Computed properties of Cs2Sn2Cl3I3 (Pmmm)

Cs2Sn2Cl3I3 was derived from Cs2Pb2Cl3I3 (Pmmm; itself made from CsPbI3 by substitution) by replacing Pb by Sn.

The geometry is from PBE (VASP, 450 eV cutoff) under symmetry constraints. Single-point runs followed with the hybrid HSE06@PBE (GPAW). Values from the machine-learned potential PET-OMAD-S+D3(BJ) follow a separate relaxation.

Computing times, on virtual CPUs of a shared server
Method | k-points | One run
PBE (VASP) | 4×4×2 | not given
r2SCAN (VASP) | 4×4×2 | not given
HSE06@PBE (GPAW) | 3×2×1 | 77 s on 4 CPUs
PET-OMAD-S+D3(BJ) | n/a | under 1 s on 1 CPU
One run is the wall time to compute the 10-atom cell from scratch, at fixed geometry with those k-points, plus any analysis of its bands, orbitals and charges, which differs between methods.

A machine-learned potential finds that this structure, once disturbed, distorts and gains at least 28 meV per atom. The HSE06@PBE k-mesh misses a band edge, which was reached by a step of 0.56 eV along the PBE bands. Spin-orbit coupling is left out of the properties listed below, though the crystal holds I. The formation energy's elemental references include the I2 molecule.

The crystal is orthorhombic (Pmmm). Its primitive cell in POSCAR format:
Cs2Sn2Cl3I3
1.0
5.5887 0 0
0 6.0877 0
0 0 12.677
Cl I Cs Sn
3 3 2 2
Direct
0.5 0 0
0 0.5 0.5
0.5 0 0.5
0 0 0.2525
0 0.5 0
0 0 0.7475
0.5 0.5 0.2727
0.5 0.5 0.7273
0 0 0
0 0 0.5

Property | Method and value
Band gap (eV) | PBE gives 0.33, HSE06@PBE gives 0.84
Formation energy (eV/atom) | PBE gives −1.240, PET-OMAD-S+D3(BJ) gives −1.389
Volume per atom (Å³) | PBE gives 43.13, PET-OMAD-S+D3(BJ) gives 37.82
Bulk modulus (GPa) | PET-OMAD-S+D3(BJ) gives 22
Harmonic-mean electron mass (m_e) | PBE gives 0.089
Harmonic-mean hole mass (m_e) | PBE gives 0.06

In PBE the gap is direct; the valence edge is mainly Sn s and I p; the conduction edge is mainly Sn p.

At 0 K, PET-OMAD-S+D3(BJ) finds it unstable, with imaginary vibration at the zone centre (down to 96i cm⁻¹).